Computed properties of Fe5Co2Pt2Ni (P4mm)

The starting structure is that of CoFe (Pm-3m), with 1/5 of the Co replaced by Ni and 2/5 of the Co replaced by Pt in one ordered arrangement.

How was it computed?
Structure relaxed by PBEsol in the program VASP. Also run on that structure: r2SCAN (VASP). Relaxed separately: the machine-learned potential SevenNet-l3i5.

Computing times, on virtual CPUs of a shared Intel Xeon server
Method | k-points | One run
PBEsol (VASP) | 12×12×2 | not given
r2SCAN (VASP) | 12×12×2 | not given
SevenNet-l3i5 | n/a | under 1 s on 1 CPU
PBEsol+DMFT (w2dynamics) | 14×14×2 | 44 min on 16 CPUs
One run is the wall time to compute the 10-atom cell from scratch, at fixed geometry with those k-points, plus any analysis of its bands, orbitals and charges, which differs between methods. DMFT's k-points and times are for primitive cells, which can have fewer atoms, and one run covers its bands and all the iterations of its loop.

The spins were started parallel, and another order may lie lower. The k-mesh alone can make changes of about 3% in the density of states, so its trend here is hardly resolved.

Where are the atoms?
The crystal is tetragonal (P4mm). Its primitive cell in JSON:
{"lattice_angstrom": [[0.0, 0.0, 2.6826], [-2.6826, 0.0, 0.0], [0.0, -16.5813, 0.0]], "species": ["Fe", "Fe", "Fe", "Fe", "Fe", "Co", "Co", "Ni", "Pt", "Pt"], "fractional": [[0.0, 0.0, 0.9862], [0.0, 0.0, 0.1787], [0.0, 0.0, 0.402], [0.0, 0.0, 0.6261], [0.0, 0.0, 0.8069], [0.5, 0.5, 0.7201], [0.5, 0.5, 0.8953], [0.5, 0.5, 0.0802], [0.5, 0.5, 0.29], [0.5, 0.5, 0.5144]]}

What does the calculation predict?
Formation energy (eV/atom): PBEsol gives −0.066, SevenNet-l3i5 gives −0.146
Spin moment per atom (μB): PBEsol gives 1.85, r2SCAN gives 2.01
Volume per atom (Å³): PBEsol gives 11.93, SevenNet-l3i5 gives 12.26
Bulk modulus (GPa): SevenNet-l3i5 gives 88

It has no band gap in PBEsol. The force field EAM has no result, as it relaxes the parent to another structure. Dynamical mean-field theory (PBEsol+DMFT in w2dynamics; U = 7.3 eV and J = 0.88 eV on Co d; U = 6.6 eV and J = 0.82 eV on Fe d; U = 8.5 eV and J = 0.93 eV on Ni d) describes the paramagnet at 600 K. Such results depend on U and J. The paramagnet is a bad metal, in which d electrons of Fe scatter too strongly to form quasiparticles, so it has no mass enhancement. It has unscreened d moments of up to 2.5 μB.

What is known of its stability?
At 0 K, SevenNet-l3i5 finds no imaginary vibration at the zone centre.